Relaxed structures: Cr9LiSi17

A second Li atom was put on Si sites at different distances from the first, in Li-doped CrSi2. All runs used one cell of 27 atoms, in which the atoms and the lattice relaxed.

Cr9LiSi17 (C2), spin-polarized, relaxed in r2SCAN:
{"group": "C2", "cell": {"a": 13.213, "b": 7.597, "c": 7.673, "beta": 125.33}, "sites": [["Cr", "2a", 0, 0.4894, 0], ["Cr", "4c", 0.0308, 0.7484, 0.3447], ["Cr", "4c", 0.1383, 0.2492, 0.6648], ["Cr", "4c", 0.1718, 0.0057, 0.0006], ["Cr", "4c", 0.1932, 0.2528, 0.3318], ["Li", "2a", 0, 0.8297, 0], ["Si", "2a", 0, 0.1555, 0], ["Si", "4c", 0.027, 0.0781, 0.3286], ["Si", "4c", 0.0277, 0.4163, 0.3348], ["Si", "4c", 0.1374, 0.5818, 0.669], ["Si", "4c", 0.1412, 0.92, 0.6672], ["Si", "4c", 0.1613, 0.6722, 0.9994], ["Si", "4c", 0.1668, 0.3351, 0.999], ["Si", "4c", 0.1891, 0.9174, 0.3232], ["Si", "4c", 0.1934, 0.5858, 0.3347]]}

Cr9LiSi17 (C2), spin-polarized, relaxed in PBEsol (doubtful):
{"group": "C2", "cell": {"a": 13.209, "b": 7.596, "c": 7.651, "beta": 125.37}, "sites": [["Cr", "2a", 0, 0.4913, 0], ["Cr", "4c", 0.0306, 0.7484, 0.3442], ["Cr", "4c", 0.1383, 0.2491, 0.6654], ["Cr", "4c", 0.1717, 0.0054, 0], ["Cr", "4c", 0.194, 0.2518, 0.3334], ["Li", "2a", 0, 0.8308, 0], ["Si", "2a", 0, 0.1577, 0], ["Si", "4c", 0.027, 0.0784, 0.3285], ["Si", "4c", 0.0279, 0.4159, 0.3345], ["Si", "4c", 0.138, 0.5823, 0.6694], ["Si", "4c", 0.1409, 0.9195, 0.667], ["Si", "4c", 0.1604, 0.6733, 0.9995], ["Si", "4c", 0.1667, 0.3349, 0.9995], ["Si", "4c", 0.1889, 0.9165, 0.3223], ["Si", "4c", 0.1929, 0.5845, 0.3344]]}

Cr9Li2Si16 (P1), close pair, spin-polarized, relaxed in r2SCAN:
27
Lattice="-0.0244 -7.6381 -0.0097 6.6545 3.8403 0.0317 -2.176 3.8201 6.2576" pbc="T T T"
Li -0.03 -6.337 0.04
Cr -0.014 -3.758 0.016
Si 2.189 -2.557 0.008
Si 4.497 -1.331 0.029
Cr 2.28 -0.015 0.027
Si 6.615 2.667 0.056
Si 1.126 -3.178 2.102
Cr 3.261 -1.863 2.095
Si 5.562 -0.693 2.148
Si 1.072 -0.585 2.071
Si 3.392 0.624 2.09
Cr 5.564 1.836 2.098
Si 3.393 3.235 2.062
Li 5.549 4.484 2.073
Cr 1.24 1.978 2.171
Si -1.118 -0.646 4.113
Si 1.034 0.644 4.146
Cr 3.311 1.929 4.112
Si -1.135 -3.19 4.24
Cr 1.143 -1.888 4.174
Si 3.36 -0.576 4.198
Si 1.179 3.217 4.225
Si 3.404 4.481 4.162
Cr -1.094 1.928 4.253
Cr 2.12 -0.059 6.17
Si -0.055 -1.289 6.25
Si 2.26 5.049 6.257

Cr9Li2Si16 (P1), close pair, spin-polarized, relaxed in PBEsol (doubtful):
27
Lattice="-0.0291 -7.6207 -0.0229 6.6438 3.8358 0.0419 -2.1658 3.8209 6.2359" pbc="T T T"
Cr -0.015 -3.747 0
Si 2.193 -2.546 0.01
Si 4.502 -1.344 0.035
Cr 2.276 -0.023 0.02
Li -0.028 -6.333 0.055
Si 6.589 2.659 0.071
Si 1.113 -3.168 2.085
Cr 3.258 -1.849 2.088
Si 5.568 -0.694 2.131
Si 1.061 -0.555 2.055
Si 3.371 0.633 2.084
Cr 5.548 1.843 2.101
Si 3.394 3.235 2.058
Li 5.537 4.487 2.065
Cr 1.246 1.979 2.177
Cr 1.121 -1.882 4.142
Si -1.111 -0.63 4.09
Si 1.045 0.649 4.131
Cr 3.321 1.933 4.109
Si -1.135 -3.169 4.217
Si 3.348 -0.574 4.181
Cr -1.085 1.931 4.24
Si 1.188 3.218 4.21
Si 3.399 4.48 4.151
Cr 2.123 -0.047 6.14
Si -0.059 -1.282 6.218
Si 2.263 5.065 6.237

Cr9Li2Si16 (C2), middle pair, spin-polarized, relaxed in r2SCAN:
{"group": "C2", "cell": {"a": 13.216, "b": 7.661, "c": 7.639, "beta": 125.02}, "sites": [["Cr", "2a", 0, 0.9403, 0], ["Cr", "4c", 0.0287, 0.2017, 0.3218], ["Cr", "4c", 0.1397, 0.6837, 0.6653], ["Cr", "4c", 0.1618, 0.4423, 0.9884], ["Cr", "4c", 0.1888, 0.7012, 0.3326], ["Li", "4c", 0.1404, 0.031, 0.6653], ["Si", "2a", 0, 0.283, 0], ["Si", "2a", 0, 0.6106, 0], ["Si", "4c", 0.0234, 0.8712, 0.3409], ["Si", "4c", 0.0304, 0.5252, 0.3354], ["Si", "4c", 0.1398, 0.3511, 0.6636], ["Si", "4c", 0.1656, 0.1036, 0.9936], ["Si", "4c", 0.167, 0.7761, 0.995], ["Si", "4c", 0.1931, 0.0292, 0.3344], ["Si", "4c", 0.1984, 0.3669, 0.3302]]}

Cr9Li2Si16 (C2), middle pair, spin-polarized, relaxed in PBEsol (doubtful):
{"group": "C2", "cell": {"a": 13.197, "b": 7.649, "c": 7.607, "beta": 125.16}, "sites": [["Cr", "2a", 0, 0.9416, 0], ["Cr", "4c", 0.0291, 0.2014, 0.3221], ["Cr", "4c", 0.1393, 0.6837, 0.6655], ["Cr", "4c", 0.162, 0.4428, 0.9889], ["Cr", "4c", 0.1892, 0.7008, 0.3325], ["Li", "4c", 0.1401, 0.0307, 0.6654], ["Si", "2a", 0, 0.2834, 0], ["Si", "2a", 0, 0.611, 0], ["Si", "4c", 0.0247, 0.871, 0.3423], ["Si", "4c", 0.0306, 0.5256, 0.3357], ["Si", "4c", 0.1395, 0.3493, 0.6644], ["Si", "4c", 0.1654, 0.1046, 0.9921], ["Si", "4c", 0.1668, 0.7761, 0.9944], ["Si", "4c", 0.1932, 0.0291, 0.3338], ["Si", "4c", 0.1993, 0.3671, 0.3305]]}

Cr9Li2Si16 (P1), far pair, spin-polarized, relaxed in r2SCAN:
27
Lattice="-0.0153 -7.6407 -0.0025 6.6384 3.8336 0.0181 -2.1862 3.818 6.2477" pbc="T T T"
Cr 4.349 -3.86 0.02
Si 0.014 -1.261 0.035
Si 2.08 -5.106 0.055
Si 2.189 -2.575 0.07
Li 1.071 -3.148 2.094
Cr 3.397 -1.858 2.096
Si 1.115 -0.666 2.088
Si 5.632 -0.62 2.066
Si 3.353 0.611 2.09
Cr 5.465 1.953 2.086
Si 3.244 3.227 2.079
Si 5.583 4.47 2.059
Cr 1.136 1.83 2.164
Cr 3.325 1.925 4.104
Si 1.147 3.216 4.121
Si 3.28 4.49 4.129
Si -1.072 -3.174 4.17
Cr 1.113 -1.868 4.248
Si -1.114 -0.648 4.16
Si 3.379 -0.571 4.226
Si 1.077 0.615 4.204
Cr -1.092 1.906 4.176
Li 4.437 1.271 6.242
Si 2.297 2.534 6.227
Cr 0.095 3.773 6.249
Cr 4.417 3.897 6.176
Si 2.229 5.072 6.258

Cr9Li2Si16 (P1), far pair, spin-polarized, relaxed in PBEsol (doubtful):
27
Lattice="-0.012 -7.6284 -0.0024 6.6274 3.8246 0.019 -2.1837 3.8127 6.2074" pbc="T T T"
Si 2.069 -5.115 0.046
Cr 4.349 -3.851 0.021
Si 0.019 -1.253 0.032
Cr 2.276 -0.044 0.008
Si 2.187 -2.569 0.078
Si 5.574 4.46 2.03
Li 1.072 -3.147 2.081
Cr 3.39 -1.858 2.091
Si 1.119 -0.678 2.078
Si 5.63 -0.611 2.059
Si 3.352 0.607 2.079
Cr 1.133 1.831 2.147
Cr 5.458 1.943 2.076
Si 3.238 3.225 2.06
Si -1.114 -0.643 4.127
Cr -1.087 1.9 4.144
Cr 3.316 1.923 4.072
Si 1.14 3.214 4.095
Si 3.281 4.483 4.106
Si -1.07 -3.169 4.161
Cr 1.115 -1.868 4.218
Si 3.365 -0.573 4.201
Si 1.078 0.617 4.18
Cr 4.412 3.886 6.139
Li 4.427 1.272 6.198
Si 2.297 2.52 6.191
Si 2.226 5.069 6.219
